Au4Ag2Li2Cd (C2/m)

Au4Ag2Li2Cd was built from Au4Cu2Zn3 (C2/m) by replacing Zn by Li, then replacing Cu by Ag, then replacing 33.3% of the Li by Cd in an ordered pattern.

Our DFT code relaxed the cell in r2SCAN, with our DFT code's soft PAW datasets, plane waves to 500 eV, Gaussian smearing of 0.1 eV. A copy was also relaxed with PBEsol (our DFT code) and the machine-learned potential PET-OMAD-S.

Computing times, on virtual CPUs of a shared AMD EPYC server
Method | k-points | One run
r2SCAN (our DFT code) | 9×9×6 | 2.5 min on 1 CPU
r2SCAN (GPAW) | 9×9×6 | not given
PBEsol (our DFT code) | 9×9×6 | 90 s on 1 CPU
r2SCAN+D4+SOC (our DFT code) | 9×9×6 | 85 s on 6 CPUs
HSE06 (our DFT code) | 9×9×6 | 52 s on 16 CPUs
HISS (our DFT code) | 9×9×6 | 54 s on 16 CPUs
PET-OMAD-S | n/a | under 1 s on 1 CPU
One run is the wall time to compute the 9-atom cell from scratch, at fixed geometry with those k-points, plus any analysis of its bands, orbitals and charges, which differs between methods.

The density of states is a broadened average over interpolated bands, and can be 20% or more from the value at the Fermi level itself.

The crystal is monoclinic, C2/m (No. 12), with a = 12.344 Å, b = 4.064 Å, c = 6.440 Å, β = 109.2°. Its sites are Ag 4i (0.3329, 0, 0.000); Cd 2a (0, 0, 0); Li 4i (0.1168, 0, 0.650); Au 4i (0.2268, 0, 0.332), 4i (0.5524, 0, 0.340).

Property | Method and value
Formation energy (eV/atom) | r2SCAN gives −0.300, PBEsol gives −0.286, PET-OMAD-S gives −0.276
Volume per atom (Å³) | r2SCAN gives 16.95, PBEsol gives 16.44, PET-OMAD-S gives 16.40
Bulk modulus (GPa) | PET-OMAD-S gives 99
Density of states within 0.4 eV of E_F (states/eV per atom) | r2SCAN gives 0.25, PBEsol gives 0.26

It has no band gap in r2SCAN. It has none in HSE06 or HISS either.

At 0 K, PET-OMAD-S finds no imaginary vibration in a supercell of 72 atoms. Its r2SCAN energy of mixing from Au4Ag2Li3 and Au4Ag2Cd3 in the C2/m structure is −12 meV/atom.